Computed properties of Hg5S3SeTe (R3m)

Hg5S3SeTe was modelled from Cd5S3SeTe (R3m; itself made from CdS by substitution) by replacing Cd by Hg.

VASP relaxed the cell in PBEsol, with PBE PAW potentials (S, Se, Te, Hg), a 450 eV cutoff, Gaussian smearing of 0.02 eV. A copy was also relaxed with the machine-learned potential PET-OMat-S.

Computing times, on virtual CPUs of a shared server
Method | k-points | One run
PBEsol (VASP) | 7×7×7 | 3.5 min on 2 CPUs
PET-OMat-S | n/a | under 1 s on 1 CPU
One run is the wall time to compute the 10-atom cell from scratch, at fixed geometry with those k-points, plus any analysis of its bands, orbitals and charges, which differs between methods.

The formation energy's elemental references include the S8 molecule.

The crystal is trigonal (R3m). Its primitive cell in fractional coordinates:
a, b, c = 4.283, 4.283, 17.748 Å; α, β, γ = 90°, 96.93°, 120°
S 0.901 0.9505 0.8514
S 0.1082 0.5541 0.6623
S 0.6937 0.3469 0.0406
Se 0.4931 0.7466 0.2397
Hg 0.9981 0.999 0.9971
Hg 0.2056 0.6028 0.8084
Hg 0.4124 0.2062 0.6186
Hg 0.5923 0.7962 0.3885
Hg 0.7901 0.3951 0.1852
Te 0.3055 0.1527 0.4582

Formation energy (eV/atom): PBEsol gives −0.149, PET-OMat-S gives −0.122
Volume per atom (Å³): PBEsol gives 27.92, PET-OMat-S gives 29.60

It has no band gap in PBEsol. Local-orbital PBE in the program SIESTA disagrees on the formation energy, giving −0.293 eV/atom.

At 0 K, PET-OMat-S finds a vibration that is very soft or unstable.